Crystal record: La2PtTe (R-3m)

La2PtTe was built from La2PtSe (R-3m) by replacing Se by Te.

Method
Structure relaxed by r2SCAN in our DFT code. Also run on that structure: r2SCAN+SOC (VASP). Relaxed separately: the hybrid HSE06 (our DFT code) and PBEsol (our DFT code).

Computing times, on virtual CPUs of a shared AMD EPYC server
Method | k-points | One run
r2SCAN (our DFT code) | 10×10×10 | 66 s on 1 CPU
r2SCAN (VASP) | 10×10×10 | not given
PBEsol (our DFT code) | 10×10×10 | 45 s on 1 CPU
r2SCAN+SOC (VASP) | 10×10×10 | not given
rMGGAC (VASP) | 10×10×10 | not given
HISS (our DFT code) | 8×8×8 | 64 s on 6 CPUs
HSE06 (our DFT code) | 8×8×8 | 34 s on 6 CPUs
One run is the wall time to compute the 4-atom cell from scratch, at fixed geometry with those k-points, plus any analysis of its bands, orbitals and charges, which differs between methods.

The Fermi velocity is from interpolated bands, which at times puts it 10 to 20% too low. HSE06 tends to make a metal's bands too wide and its moments too large, so a GGA is often nearer to measurement. The density of states is a broadened average over interpolated bands, and can be 20% or more from the value at the Fermi level itself.

Structure
The crystal is trigonal (R-3m). Its primitive cell in JSON:
{"lattice_angstrom": [[2.1592, 3.7399, 0.0], [-2.1592, 3.7399, 0.0], [0.0, -2.4932, 7.7447]], "species": ["Te", "La", "La", "Pt"], "fractional": [[0.5, 0.5, 0.5], [0.262, 0.262, 0.7861], [0.738, 0.738, 0.2139], [0.0, 0.0, 0.0]]}

Properties
Property | r2SCAN | HSE06 | PBEsol | r2SCAN+SOC
Formation energy (eV/atom) | −1.541 | −1.526 | −1.302 | n/a
Volume per atom (Å³) | 31.27 | 31.10 | 29.83 | n/a
Bulk modulus (GPa) | n/a | 61 | 65 | n/a
Density of states at E_F (states/eV per atom) | 0.55 | 0.39 | 0.56 | 0.47
Shear modulus (GPa) | n/a | 23 | 26 | n/a
Debye temperature from elasticity (K) | n/a | 178 | 190 | n/a
Highest phonon at Γ (cm⁻¹) | 143 | 143 | 143 | n/a
Mean Fermi velocity (10⁵ m/s) | 2.9 | 2.9 | 3.0 | 2.5

It has no band gap in r2SCAN. It has none in HISS or HSE06 either.

Stability
At 0 K, r2SCAN finds no imaginary vibration at the zone centre.